Relaxed structures: TaC

Films of TaC with (110) faces were cut to different thicknesses. Each has the bulk's composition, and bare surfaces. The in-plane lattice was held at the bulk's, and all atoms relaxed.

TaC (Fm-3m), relaxed in r2SCAN+D3(BJ):
{"group": "Fm-3m", "cell": {"a": 4.449}, "sites": [["C", "4b", 0, 0, 0.5], ["Ta", "4a", 0, 0, 0]]}

The (110) surface of TaC (Fm-3m), 4.7 Å film, relaxed in r2SCAN:
6
Lattice="3.1554 0 0 0 4.4624 0 0 0 16.1396" pbc="T T F"
C 1.578 0 6.485
Ta 1.578 2.231 6.661
Ta 0 0 8.07
C 0 2.231 8.07
Ta 1.578 2.231 9.479
C 1.578 0 9.654

The (110) surface of TaC (Fm-3m), 4.7 Å film, relaxed in r2SCAN+D3(BJ):
6
Lattice="3.1457 0 0 0 4.4486 0 0 0 16.1396" pbc="T T F"
C 1.573 0 6.482
Ta 1.573 2.224 6.656
Ta 0 0 8.07
C 0 2.224 8.07
Ta 1.573 2.224 9.483
C 1.573 0 9.657

The (110) surface of TaC (Fm-3m), 7.8 Å film, relaxed in r2SCAN:
10
Lattice="3.1554 0 0 0 4.4624 0 0 0 19.2792" pbc="T T F"
C 1.578 0 6.483
Ta 1.578 2.231 6.685
Ta 0 0 7.95
C 0 2.231 8.047
C 1.578 0 9.64
Ta 1.578 2.231 9.64
C 0 2.231 11.232
Ta 0 0 11.329
Ta 1.578 2.231 12.594
C 1.578 0 12.796

The (110) surface of TaC (Fm-3m), 7.8 Å film, relaxed in PBEsol:
10
Lattice="3.1396 0 0 0 4.4401 0 0 0 19.2792" pbc="T T F"
C 1.57 0 6.489
Ta 1.57 2.22 6.696
Ta 0 0 7.973
C 0 2.22 8.061
C 1.57 0 9.64
Ta 1.57 2.22 9.64
C 0 2.22 11.219
Ta 0 0 11.306
Ta 1.57 2.22 12.583
C 1.57 0 12.79

The (110) surface of TaC (Fm-3m), 7.8 Å film, relaxed in r2SCAN+D3(BJ):
10
Lattice="3.1457 0 0 0 4.4486 0 0 0 19.2792" pbc="T T F"
C 1.573 0 6.481
Ta 1.573 2.224 6.684
Ta 0 0 7.954
C 0 2.224 8.049
C 1.573 0 9.64
Ta 1.573 2.224 9.64
C 0 2.224 11.23
Ta 0 0 11.325
Ta 1.573 2.224 12.595
C 1.573 0 12.798

The (110) surface of TaC (Fm-3m), 11.0 Å film, relaxed in r2SCAN:
14
Lattice="3.1554 0 0 0 4.4624 0 0 0 22.4188" pbc="T T F"
C 1.578 0 6.474
Ta 1.578 2.231 6.661
Ta 0 0 7.969
C 0 2.231 8.034
C 1.578 0 9.642
Ta 1.578 2.231 9.607
Ta 0 0 11.209
C 0 2.231 11.209
C 1.578 0 12.777
Ta 1.578 2.231 12.811
Ta 0 0 14.45
C 0 2.231 14.385
Ta 1.578 2.231 15.758
C 1.578 0 15.945

The (110) surface of TaC (Fm-3m), 11.0 Å film, relaxed in r2SCAN+D3(BJ):
14
Lattice="3.1457 0 0 0 4.4486 0 0 0 22.4188" pbc="T T F"
C 1.573 0 6.474
Ta 1.573 2.224 6.664
Ta 0 0 7.98
C 0 2.224 8.04
C 1.573 0 9.644
Ta 1.573 2.224 9.611
Ta 0 0 11.209
C 0 2.224 11.209
C 1.573 0 12.775
Ta 1.573 2.224 12.808
Ta 0 0 14.439
C 0 2.224 14.379
Ta 1.573 2.224 15.755
C 1.573 0 15.945

The (110) surface of TaC (Fm-3m), 14.1 Å film, relaxed in r2SCAN:
18
Lattice="3.1554 0 0 0 4.4624 0 0 0 25.5584" pbc="T T F"
C 1.578 0 6.467
Ta 1.578 2.231 6.662
Ta 0 0 7.939
C 0 2.231 8.032
C 1.578 0 9.633
Ta 1.578 2.231 9.621
Ta 0 0 11.245
C 0 2.231 11.193
C 1.578 0 12.779
Ta 1.578 2.231 12.779
Ta 0 0 14.313
C 0 2.231 14.366
C 1.578 0 15.925
Ta 1.578 2.231 15.937
C 0 2.231 17.526
Ta 0 0 17.619
Ta 1.578 2.231 18.897
C 1.578 0 19.091

The (110) surface of TaC (Fm-3m), 14.1 Å film, relaxed in PBEsol:
18
Lattice="3.1396 0 0 0 4.4401 0 0 0 25.5584" pbc="T T F"
C 1.57 0 6.484
Ta 1.57 2.22 6.688
Ta 0 0 7.982
C 0 2.22 8.06
C 1.57 0 9.643
Ta 1.57 2.22 9.639
Ta 0 0 11.248
C 0 2.22 11.201
C 1.57 0 12.779
Ta 1.57 2.22 12.779
Ta 0 0 14.31
C 0 2.22 14.357
C 1.57 0 15.916
Ta 1.57 2.22 15.919
C 0 2.22 17.498
Ta 0 0 17.576
Ta 1.57 2.22 18.87
C 1.57 0 19.074

The (110) surface of TaC (Fm-3m), 14.1 Å film, relaxed in r2SCAN+D3(BJ):
18
Lattice="3.1457 0 0 0 4.4486 0 0 0 25.5584" pbc="T T F"
C 1.573 0 6.472
Ta 1.573 2.224 6.669
Ta 0 0 7.954
C 0 2.224 8.041
C 1.573 0 9.639
Ta 1.573 2.224 9.628
Ta 0 0 11.249
C 0 2.224 11.196
C 1.573 0 12.779
Ta 1.573 2.224 12.779
Ta 0 0 14.31
C 0 2.224 14.362
C 1.573 0 15.92
Ta 1.573 2.224 15.931
C 0 2.224 17.517
Ta 0 0 17.604
Ta 1.573 2.224 18.889
C 1.573 0 19.087
